Relaxed structures: CoCu4Al7

In CoCu4Al7 at 16 GPa, every Co atom was replaced by Rh or Ir. Each began in the structure of CoCu4Al7, and the atoms and the lattice relaxed at 16 GPa within its symmetry.

RhCu4Al7 (Cmm2), at 16 GPa, relaxed in r2SCAN (VASP):
{"group": "Cmm2", "cell": {"a": 4.533, "b": 8.136, "c": 8.269}, "sites": [["Al", "2a", 0, 0, 0.1024], ["Al", "2a", 0, 0, 0.4241], ["Al", "2b", 0, 0.5, 0.9089], ["Al", "4e", 0, 0.1622, 0.7356], ["Al", "4e", 0, 0.3427, 0.2475], ["Cu", "4c", 0.25, 0.25, 0.4888], ["Cu", "4c", 0.25, 0.25, 0.9966], ["Rh", "2b", 0, 0.5, 0.6277]]}

RhCu4Al7 (Cmm2), at 16 GPa, relaxed in PBEsol (GPAW):
{"group": "Cmm2", "cell": {"a": 4.538, "b": 8.151, "c": 8.276}, "sites": [["Al", "2a", 0, 0, 0.1023], ["Al", "2a", 0, 0, 0.4234], ["Al", "2b", 0, 0.5, 0.9074], ["Al", "4e", 0, 0.1616, 0.7361], ["Al", "4e", 0, 0.3434, 0.2484], ["Cu", "4c", 0.25, 0.25, 0.4895], ["Cu", "4c", 0.25, 0.25, 0.9968], ["Rh", "2b", 0, 0.5, 0.6253]]}

RhCu4Al7 (Cmm2), at 16 GPa, relaxed in LDA (SIESTA):
{"group": "Cmm2", "cell": {"a": 4.498, "b": 8.08, "c": 8.195}, "sites": [["Al", "2a", 0, 0, 0.1025], ["Al", "2a", 0, 0, 0.4235], ["Al", "2b", 0, 0.5, 0.9074], ["Al", "4e", 0, 0.1616, 0.7361], ["Al", "4e", 0, 0.3437, 0.2485], ["Cu", "4c", 0.25, 0.25, 0.4896], ["Cu", "4c", 0.25, 0.25, 0.9968], ["Rh", "2b", 0, 0.5, 0.6247]]}

IrCu4Al7 (Cmm2), at 16 GPa, relaxed in r2SCAN (VASP):
{"group": "Cmm2", "cell": {"a": 4.527, "b": 8.116, "c": 8.32}, "sites": [["Al", "2a", 0, 0, 0.1035], ["Al", "2a", 0, 0, 0.4245], ["Al", "2b", 0, 0.5, 0.9119], ["Al", "4e", 0, 0.1635, 0.7347], ["Al", "4e", 0, 0.3424, 0.2467], ["Cu", "4c", 0.25, 0.25, 0.487], ["Cu", "4c", 0.25, 0.25, 0.9967], ["Ir", "2b", 0, 0.5, 0.6299]]}

IrCu4Al7 (Cmm2), at 16 GPa, relaxed in PBEsol (GPAW):
{"group": "Cmm2", "cell": {"a": 4.533, "b": 8.132, "c": 8.318}, "sites": [["Al", "2a", 0, 0, 0.1032], ["Al", "2a", 0, 0, 0.4239], ["Al", "2b", 0, 0.5, 0.9101], ["Al", "4e", 0, 0.1627, 0.7353], ["Al", "4e", 0, 0.3431, 0.2477], ["Cu", "4c", 0.25, 0.25, 0.488], ["Cu", "4c", 0.25, 0.25, 0.9969], ["Ir", "2b", 0, 0.5, 0.6269]]}

IrCu4Al7 (Cmm2), at 16 GPa, relaxed in LDA (SIESTA):
{"group": "Cmm2", "cell": {"a": 4.495, "b": 8.061, "c": 8.237}, "sites": [["Al", "2a", 0, 0, 0.1031], ["Al", "2a", 0, 0, 0.4234], ["Al", "2b", 0, 0.5, 0.9105], ["Al", "4e", 0, 0.1629, 0.7356], ["Al", "4e", 0, 0.3434, 0.2476], ["Cu", "4c", 0.25, 0.25, 0.4879], ["Cu", "4c", 0.25, 0.25, 0.9968], ["Ir", "2b", 0, 0.5, 0.6272]]}
